Relaxed structures: AgCuSb

In AgCuSb, every Ag atom was replaced by Mg, Cd or In. Each began in the structure of AgCuSb, and the atoms and the lattice relaxed within its symmetry.

AgCuSb (F-43m), relaxed in PBEsol (our DFT code):
{"group": "F-43m", "cell": {"a": 6.102}, "sites": [["Ag", "4c", 0.25, 0.25, 0.25], ["Cu", "4a", 0, 0, 0], ["Sb", "4d", 0.25, 0.25, 0.75]]}

AgCuSb (F-43m), relaxed in BEEF-vdW (VASP):
{"group": "F-43m", "cell": {"a": 6.284}, "sites": [["Ag", "4c", 0.25, 0.25, 0.25], ["Cu", "4a", 0, 0, 0], ["Sb", "4d", 0.25, 0.25, 0.75]]}

AgCuSb (F-43m), relaxed in LDA (Quantum ESPRESSO):
{"group": "F-43m", "cell": {"a": 6.036}, "sites": [["Ag", "4c", 0.25, 0.25, 0.25], ["Cu", "4a", 0, 0, 0], ["Sb", "4d", 0.25, 0.25, 0.75]]}

AgCuSb (F-43m), relaxed in rSCAN (VASP):
{"group": "F-43m", "cell": {"a": 6.159}, "sites": [["Ag", "4c", 0.25, 0.25, 0.25], ["Cu", "4a", 0, 0, 0], ["Sb", "4d", 0.25, 0.25, 0.75]]}

AgCuSb (F-43m), relaxed in HSE06 (our DFT code):
{"group": "F-43m", "cell": {"a": 6.188}, "sites": [["Ag", "4c", 0.25, 0.25, 0.25], ["Cu", "4a", 0, 0, 0], ["Sb", "4d", 0.25, 0.25, 0.75]]}

AgCuSb (F-43m), relaxed in HSE12+SOC (our DFT code):
{"group": "F-43m", "cell": {"a": 6.184}, "sites": [["Ag", "4c", 0.25, 0.25, 0.25], ["Cu", "4a", 0, 0, 0], ["Sb", "4d", 0.25, 0.25, 0.75]]}

MgCuSb (F-43m), relaxed in BEEF-vdW (VASP):
{"group": "F-43m", "cell": {"a": 6.289}, "sites": [["Cu", "4a", 0, 0, 0], ["Mg", "4c", 0.25, 0.25, 0.25], ["Sb", "4d", 0.25, 0.25, 0.75]]}

MgCuSb (F-43m), relaxed in rSCAN (VASP):
{"group": "F-43m", "cell": {"a": 6.188}, "sites": [["Cu", "4a", 0, 0, 0], ["Mg", "4c", 0.25, 0.25, 0.25], ["Sb", "4d", 0.25, 0.25, 0.75]]}

MgCuSb (F-43m), relaxed in HSE06 (our DFT code):
{"group": "F-43m", "cell": {"a": 6.208}, "sites": [["Cu", "4a", 0, 0, 0], ["Mg", "4c", 0.25, 0.25, 0.25], ["Sb", "4d", 0.25, 0.25, 0.75]]}

MgCuSb (F-43m), relaxed in HSE12+SOC (our DFT code):
{"group": "F-43m", "cell": {"a": 6.202}, "sites": [["Cu", "4a", 0, 0, 0], ["Mg", "4c", 0.25, 0.25, 0.25], ["Sb", "4d", 0.25, 0.25, 0.75]]}

CdCuSb (F-43m), relaxed in r2SCAN (our DFT code):
{"group": "F-43m", "cell": {"a": 6.31}, "sites": [["Cd", "4c", 0.25, 0.25, 0.25], ["Cu", "4a", 0, 0, 0], ["Sb", "4d", 0.25, 0.25, 0.75]]}

CdCuSb (F-43m), relaxed in BEEF-vdW (VASP):
{"group": "F-43m", "cell": {"a": 6.446}, "sites": [["Cd", "4c", 0.25, 0.25, 0.25], ["Cu", "4a", 0, 0, 0], ["Sb", "4d", 0.25, 0.25, 0.75]]}

CdCuSb (F-43m), relaxed in LDA (Quantum ESPRESSO):
{"group": "F-43m", "cell": {"a": 6.18}, "sites": [["Cd", "4c", 0.25, 0.25, 0.25], ["Cu", "4a", 0, 0, 0], ["Sb", "4d", 0.25, 0.25, 0.75]]}

CdCuSb (F-43m), relaxed in rSCAN (VASP):
{"group": "F-43m", "cell": {"a": 6.318}, "sites": [["Cd", "4c", 0.25, 0.25, 0.25], ["Cu", "4a", 0, 0, 0], ["Sb", "4d", 0.25, 0.25, 0.75]]}

CdCuSb (F-43m), relaxed in HSE06 (our DFT code):
{"group": "F-43m", "cell": {"a": 6.335}, "sites": [["Cd", "4c", 0.25, 0.25, 0.25], ["Cu", "4a", 0, 0, 0], ["Sb", "4d", 0.25, 0.25, 0.75]]}

CdCuSb (F-43m), relaxed in HSE12+SOC (our DFT code):
{"group": "F-43m", "cell": {"a": 6.328}, "sites": [["Cd", "4c", 0.25, 0.25, 0.25], ["Cu", "4a", 0, 0, 0], ["Sb", "4d", 0.25, 0.25, 0.75]]}

InCuSb (F-43m), relaxed in BEEF-vdW (VASP):
{"group": "F-43m", "cell": {"a": 6.561}, "sites": [["Cu", "4a", 0, 0, 0], ["In", "4c", 0.25, 0.25, 0.25], ["Sb", "4d", 0.25, 0.25, 0.75]]}

InCuSb (F-43m), relaxed in LDA (Quantum ESPRESSO):
{"group": "F-43m", "cell": {"a": 6.312}, "sites": [["Cu", "4a", 0, 0, 0], ["In", "4c", 0.25, 0.25, 0.25], ["Sb", "4d", 0.25, 0.25, 0.75]]}

InCuSb (F-43m), relaxed in rSCAN (VASP):
{"group": "F-43m", "cell": {"a": 6.437}, "sites": [["Cu", "4a", 0, 0, 0], ["In", "4c", 0.25, 0.25, 0.25], ["Sb", "4d", 0.25, 0.25, 0.75]]}

InCuSb (F-43m), relaxed in HSE06 (our DFT code):
{"group": "F-43m", "cell": {"a": 6.457}, "sites": [["Cu", "4a", 0, 0, 0], ["In", "4c", 0.25, 0.25, 0.25], ["Sb", "4d", 0.25, 0.25, 0.75]]}

InCuSb (F-43m), relaxed in HSE12+SOC (our DFT code):
{"group": "F-43m", "cell": {"a": 6.451}, "sites": [["Cu", "4a", 0, 0, 0], ["In", "4c", 0.25, 0.25, 0.25], ["Sb", "4d", 0.25, 0.25, 0.75]]}

InCuSb (F-43m), held on the lattice of AgCuSb, relaxed in r2SCAN (our DFT code):
{"group": "F-43m", "cell": {"a": 6.158}, "sites": [["Cu", "4a", 0, 0, 0], ["In", "4c", 0.25, 0.25, 0.25], ["Sb", "4d", 0.25, 0.25, 0.75]]}

InCuSb (F-43m), held on the lattice of AgCuSb, relaxed in PBEsol (our DFT code):
{"group": "F-43m", "cell": {"a": 6.102}, "sites": [["Cu", "4a", 0, 0, 0], ["In", "4c", 0.25, 0.25, 0.25], ["Sb", "4d", 0.25, 0.25, 0.75]]}

InCuSb (F-43m), held on the lattice of AgCuSb, relaxed in BEEF-vdW (VASP):
{"group": "F-43m", "cell": {"a": 6.284}, "sites": [["Cu", "4a", 0, 0, 0], ["In", "4c", 0.25, 0.25, 0.25], ["Sb", "4d", 0.25, 0.25, 0.75]]}

InCuSb (F-43m), held on the lattice of AgCuSb, relaxed in LDA (Quantum ESPRESSO):
{"group": "F-43m", "cell": {"a": 6.036}, "sites": [["Cu", "4a", 0, 0, 0], ["In", "4c", 0.25, 0.25, 0.25], ["Sb", "4d", 0.25, 0.25, 0.75]]}

InCuSb (F-43m), held on the lattice of AgCuSb, relaxed in rSCAN (VASP):
{"group": "F-43m", "cell": {"a": 6.159}, "sites": [["Cu", "4a", 0, 0, 0], ["In", "4c", 0.25, 0.25, 0.25], ["Sb", "4d", 0.25, 0.25, 0.75]]}

InCuSb (F-43m), held on the lattice of AgCuSb, relaxed in HSE06 (our DFT code):
{"group": "F-43m", "cell": {"a": 6.188}, "sites": [["Cu", "4a", 0, 0, 0], ["In", "4c", 0.25, 0.25, 0.25], ["Sb", "4d", 0.25, 0.25, 0.75]]}

InCuSb (F-43m), held on the lattice of AgCuSb, relaxed in HSE12+SOC (our DFT code):
{"group": "F-43m", "cell": {"a": 6.184}, "sites": [["Cu", "4a", 0, 0, 0], ["In", "4c", 0.25, 0.25, 0.25], ["Sb", "4d", 0.25, 0.25, 0.75]]}
